Crystal record: Pd3NiGe4 (Pm)

The starting structure is that of PdGe (Pnma), with 1/4 of the Pd replaced by Ni in one ordered arrangement.

How was it computed?
PBEsol: plane-wave DFT (GPAW), gave the structure
PET-OMat-S: machine-learned potential, relaxed for itself
RPBE: plane-wave DFT (VASP), relaxed for itself

Computing times, on virtual CPUs of a shared server
Method | k-points | One run
PBEsol (GPAW) | 7×11×6 | 2.7 min on 8 CPUs
RPBE (VASP) | 7×11×6 | not given
r2SCAN (VASP) | 7×11×6 | not given
PET-OMat-S | n/a | under 1 s on 1 CPU
One run is the wall time to compute the 8-atom cell from scratch, at fixed geometry with those k-points, plus any analysis of its bands, orbitals and charges, which differs between methods.

The density of states is a broadened average over interpolated bands, and can be 20% or more from the value at the Fermi level itself. The properties listed below are for a state with no moment on Ni.

What does the calculation predict?
Method | Formation energy (eV/atom) | Volume per atom (Å³) | Bulk modulus (GPa) | Density of states at E_F (states/eV per atom)
PBEsol | −0.467 | 15.18 | n/a | 0.28
PET-OMat-S | −0.391 | 15.92 | 122 | n/a
RPBE | −0.382 | 16.32 | n/a | 0.32

It has no band gap in PBEsol.

What is known of its stability?
At 0 K, PET-OMat-S finds no imaginary vibration in a supercell of 64 atoms.

Where are the atoms?
The crystal is monoclinic (Pm). Its primitive cell in extended XYZ format, in Å:
8
Lattice="5.6214 0 -0.0047 0 3.5443 0 -0.0051 0 6.0964" pbc="T T T"
Ni 5.589 1.772 1.165
Ge 4.618 1.772 3.487
Ge 0.973 0 2.467
Ge 1.74 1.772 5.647
Ge 3.932 0 0.557
Pd 0.03 0 4.963
Pd 2.764 1.772 1.881
Pd 2.819 0 4.201